Relaxed structures: NaMg4LaBi4

In NaMg4LaBi4, every Bi atom was replaced by P, As or Sb. Each began in the structure of NaMg4LaBi4, and the atoms and the lattice relaxed within its symmetry.

NaMg4LaSb4 (P2/m), held on the lattice of NaMg4LaBi4, relaxed in PBEsol (VASP):
{"group": "P2/m", "cell": {"a": 7.651, "b": 4.767, "c": 8.244, "beta": 90.23}, "sites": [["La", "1a", 0, 0, 0], ["Mg", "2m", 0.3633, 0, 0.6616], ["Mg", "2n", 0.3717, 0.5, 0.1691], ["Na", "1f", 0, 0.5, 0.5], ["Sb", "2m", 0.2541, 0, 0.3264], ["Sb", "2n", 0.2411, 0.5, 0.8372]]}
